Relaxed structures: Nb2O5

In Nb2O5, every O atom was replaced by S or Se. Each began in the structure of Nb2O5, and the atoms and the lattice relaxed within its symmetry.

Nb2S5 (I4/mmm), unstable to distortion according to a learned potential, relaxed in LDA (VASP):
{"group": "I4/mmm", "cell": {"a": 6.393, "c": 11.359}, "sites": [["Nb", "4e", 0, 0, 0.1989], ["S", "2a", 0, 0, 0], ["S", "8f", 0.25, 0.25, 0.25]]}

Nb2Se5 (I4/mmm), unstable to distortion according to a learned potential, relaxed in LDA (VASP):
{"group": "I4/mmm", "cell": {"a": 6.719, "c": 11.896}, "sites": [["Nb", "4e", 0, 0, 0.1994], ["Se", "2a", 0, 0, 0], ["Se", "8f", 0.25, 0.25, 0.25]]}

Nb2Se5 (I4/mmm), unstable to distortion according to a learned potential, relaxed in PBE (SIESTA):
{"group": "I4/mmm", "cell": {"a": 6.906, "c": 11.935}, "sites": [["Nb", "4e", 0, 0, 0.2024], ["Se", "2a", 0, 0, 0], ["Se", "8f", 0.25, 0.25, 0.25]]}
